Relaxed structures: Sr2PdAl

Films of Sr2PdAl with (11-20) faces were cut to different thicknesses. Each has the bulk's composition, and bare surfaces. The in-plane lattice was held at the bulk's, and all atoms relaxed.

The (11-20) surface of Sr2PdAl (R3m), 4.4 Å film, relaxed in r2SCAN:
8
Lattice="8.683 0.0693 0 -2.2713 7.2457 0 0 0 15.1809" pbc="T T F"
Al 4.615 5.678 6.219
Sr 3.518 2.247 6.524
Sr 7.499 3.542 6.529
Pd 6.209 0.684 7.03
Pd 5.073 4.307 8.151
Sr 2.382 5.87 8.657
Sr 6.364 7.165 8.652
Al 5.75 2.056 8.962

The (11-20) surface of Sr2PdAl (R3m), 4.4 Å film, relaxed in PBEsol:
8
Lattice="8.4193 -0.0001 0 -2.26 7.2095 0 0 0 15.1809" pbc="T T F"
Al 4.425 5.601 6.206
Sr 3.377 2.191 6.531
Sr 7.264 3.461 6.537
Pd 6.016 0.634 7.03
Pd 4.886 4.239 8.151
Sr 6.134 7.066 8.644
Sr 2.247 5.795 8.65
Al 5.555 1.997 8.975

The (11-20) surface of Sr2PdAl (R3m), 8.7 Å film, relaxed in r2SCAN:
16
Lattice="8.683 0.0693 0 -2.2713 7.2457 0 0 0 19.5426" pbc="T T F"
Al 4.679 5.605 6.426
Sr 3.525 2.33 6.541
Sr 7.46 3.532 6.515
Pd 6.198 0.663 6.8
Pd 5.117 4.257 8.481
Sr 0.012 0.055 8.634
Sr 2.197 5.973 8.605
Al 5.81 1.819 8.891
Al 4.675 5.442 10.651
Sr 3.333 2.35 10.938
Sr -1.123 3.678 10.908
Pd 6.253 0.634 11.062
Pd 5.062 4.286 12.742
Sr 2.389 5.953 13.002
Sr 6.325 7.155 13.028
Al 5.815 1.982 13.116

The (11-20) surface of Sr2PdAl (R3m), 8.7 Å film, relaxed in PBEsol:
16
Lattice="8.4193 -0.0001 0 -2.26 7.2095 0 0 0 19.5426" pbc="T T F"
Al 4.481 5.516 6.4
Sr 7.224 3.466 6.542
Sr 3.385 2.263 6.558
Pd 6.012 0.614 6.791
Pd 4.915 4.19 8.479
Sr 0.016 0.046 8.633
Sr 2.087 5.914 8.613
Al 5.626 1.767 8.882
Al 4.496 5.371 10.661
Sr 3.217 2.309 10.929
Sr -1.114 3.651 10.909
Pd 6.045 0.585 11.063
Pd 4.882 4.218 12.752
Sr 2.255 5.868 12.985
Sr 6.094 7.07 13
Al 5.611 1.912 13.142

The (11-20) surface of Sr2PdAl (R3m), 13.1 Å film, relaxed in r2SCAN:
24
Lattice="8.683 0.0693 0 -2.2713 7.2457 0 0 0 23.9044" pbc="T T F"
Sr 3.504 2.324 6.528
Sr 7.487 3.554 6.526
Al 4.686 5.522 6.516
Pd 6.22 0.618 6.762
Pd 5.109 4.235 8.615
Sr 2.198 5.988 8.64
Sr 0.027 0.041 8.651
Al 5.824 1.823 8.813
Al 4.681 5.49 10.778
Sr 3.331 2.411 10.899
Sr -1.13 3.669 10.899
Pd 6.22 0.642 10.96
Pd 5.085 4.265 12.944
Sr 0.005 0.046 13.006
Sr 2.195 6.034 13.006
Al 5.817 1.867 13.126
Al 4.688 5.446 15.091
Pd 6.245 0.612 15.289
Sr 3.333 2.365 15.265
Sr -1.108 3.664 15.253
Pd 5.084 4.24 17.143
Al 5.822 1.899 17.388
Sr 2.369 5.947 17.377
Sr 6.351 7.177 17.379

The (11-20) surface of Sr2PdAl (R3m), 13.1 Å film, relaxed in PBEsol:
24
Lattice="8.4193 -0.0001 0 -2.26 7.2095 0 0 0 23.9044" pbc="T T F"
Sr 3.368 2.261 6.546
Sr 7.244 3.477 6.546
Al 4.488 5.452 6.498
Pd 6.024 0.582 6.762
Pd 4.916 4.174 8.609
Sr 0.023 0.038 8.662
Sr 2.086 5.928 8.659
Al 5.633 1.774 8.822
Al 4.505 5.395 10.79
Sr 3.205 2.358 10.904
Sr -1.11 3.646 10.902
Pd 6.029 0.578 10.955
Pd 4.899 4.183 12.949
Sr 0.02 0.042 13.002
Sr 2.075 5.963 13
Al 5.635 1.791 13.115
Al 4.503 5.378 15.082
Sr 3.216 2.323 15.245
Sr -1.107 3.643 15.243
Pd 6.045 0.569 15.296
Pd 4.894 4.186 17.142
Al 5.618 1.847 17.407
Sr 2.238 5.866 17.358
Sr 6.114 7.082 17.358

The (11-20) surface of Sr2PdAl (R3m), 17.4 Å film, relaxed in r2SCAN:
32
Lattice="8.683 0.0693 0 -2.2713 7.2457 0 0 0 28.2661" pbc="T T F"
Al 4.679 5.542 6.449
Sr 3.516 2.338 6.487
Sr 7.464 3.56 6.479
Pd 6.21 0.633 6.716
Sr -0.005 0.021 8.63
Pd 5.105 4.256 8.567
Sr 2.238 5.991 8.621
Al 5.825 1.84 8.769
Al 4.692 5.448 10.797
Pd 6.234 0.626 10.907
Sr 3.351 2.389 10.872
Sr -1.132 3.65 10.874
Pd 5.077 4.248 13.002
Sr 2.243 6.016 13.014
Sr 6.399 7.314 13.019
Al 5.833 1.842 13.07
Sr 7.535 3.691 15.247
Al 4.697 5.465 15.196
Pd 6.212 0.625 15.264
Sr 3.378 2.394 15.252
Sr 0.004 0.027 17.392
Pd 5.098 4.249 17.359
Sr 2.215 6.012 17.394
Al 5.828 1.825 17.469
Al 4.689 5.463 19.497
Sr 3.373 2.369 19.645
Sr -1.141 3.644 19.637
Pd 6.24 0.633 19.699
Pd 5.075 4.256 21.55
Al 5.815 1.919 21.817
Sr 2.38 5.961 21.779
Sr 6.328 7.182 21.787

The (11-20) surface of Sr2PdAl (R3m), 17.4 Å film, relaxed in PBEsol:
32
Lattice="8.4193 -0.0001 0 -2.26 7.2095 0 0 0 28.2661" pbc="T T F"
Sr 3.377 2.268 6.546
Sr 7.231 3.472 6.539
Al 4.49 5.456 6.465
Pd 6.021 0.579 6.763
Pd 4.913 4.183 8.596
Sr 0.004 0.019 8.663
Sr 2.114 5.929 8.66
Al 5.636 1.785 8.817
Al 4.511 5.361 10.817
Pd 6.039 0.562 10.931
Sr 3.207 2.344 10.894
Sr -1.104 3.639 10.897
Sr 0 0.01 13.025
Pd 4.888 4.188 13.021
Sr 2.109 5.96 13.022
Al 5.638 1.795 13.067
Pd 6.018 0.583 15.245
Sr 3.239 2.355 15.244
Sr -1.13 3.615 15.241
Al 4.508 5.399 15.199
Pd 4.909 4.167 17.335
Sr 0.026 0.034 17.369
Al 5.641 1.756 17.449
Sr 2.077 5.949 17.372
Al 4.506 5.39 19.449
Sr 3.244 2.324 19.606
Sr -1.126 3.624 19.603
Pd 6.043 0.579 19.67
Pd 4.891 4.184 21.503
Sr 2.247 5.873 21.72
Sr 6.101 7.077 21.727
Al 5.62 1.851 21.801
